Tetragonal Li2ZnAsS4 from first principles

Li2ZnAsS4 was modelled from Cu2ZnAsS4 (I-42m) by replacing Cu by Li.

The geometry is from r2SCAN (our DFT code, 500 eV cutoff) under symmetry constraints. Values from PBEsol (our DFT code), the machine-learned potential PET-OMAD-S and SG4 (VASP) follow a separate relaxation.

Computing times, on virtual CPUs of a shared AMD EPYC server
Method | k-points | One run
r2SCAN (our DFT code) | 9×9×9 | 76 s on 1 CPU
r2SCAN (VASP) | 9×9×9 | not given
PBEsol (our DFT code) | 9×9×9 | 43 s on 1 CPU
SG4 (VASP) | 9×9×9 | not given
r2SCAN+SOC (our DFT code) | 9×9×9 | 2.6 min on 4 CPUs
HSE06 (our DFT code) | 7×7×7 | 55 s on 6 CPUs
PET-OMAD-S | n/a | under 1 s on 1 CPU
One run is the wall time to compute the 8-atom cell from scratch, at fixed geometry with those k-points, plus any analysis of its bands, orbitals and charges, which differs between methods.

The formation energy's elemental references include the S8 molecule. SG4 is a GGA for solids, built on the semiclassical atom's expansion to fourth order. The density of states is a broadened average over interpolated bands, and can be 20% or more from the value at the Fermi level itself. A review of the runs doubts the density of states from r2SCAN (our DFT code), PBEsol (our DFT code), SG4 (VASP) and r2SCAN+SOC (our DFT code), as the average over energy may be far from the value at the Fermi level itself, and can even change the other way.

The crystal is tetragonal (I-42m). Its primitive cell in fractional coordinates:
a, b, c = 6.848, 6.848, 6.848 Å; α, β, γ = 133.9°, 133.9°, 67.24°
S 0.8692 0.3701 0
S 0.6299 0.6299 0.4991
S 0.3701 0.8692 0
S 0.1308 0.1308 0.5009
Li 0.25 0.75 0.5
Li 0.75 0.25 0.5
Zn 0 0 0
As 0.5 0.5 0

At 0 K, PBEsol finds it unstable against strain.

Property | r2SCAN | PBEsol | PET-OMAD-S | SG4
Formation energy (eV/atom) | −0.795 | −0.682 | −0.685 | −0.601
Volume per atom (Å³) | 20.50 | 20.12 | 20.09 | 20.10
Density of states at E_F (states/eV per atom) | 0.38 | 0.38 | n/a | 0.38
Highest phonon at Γ (cm⁻¹) | n/a | 384 | 383 | n/a

It has no band gap in r2SCAN, and the states at the Fermi level are mainly S p and As s. It has none in HSE06 either.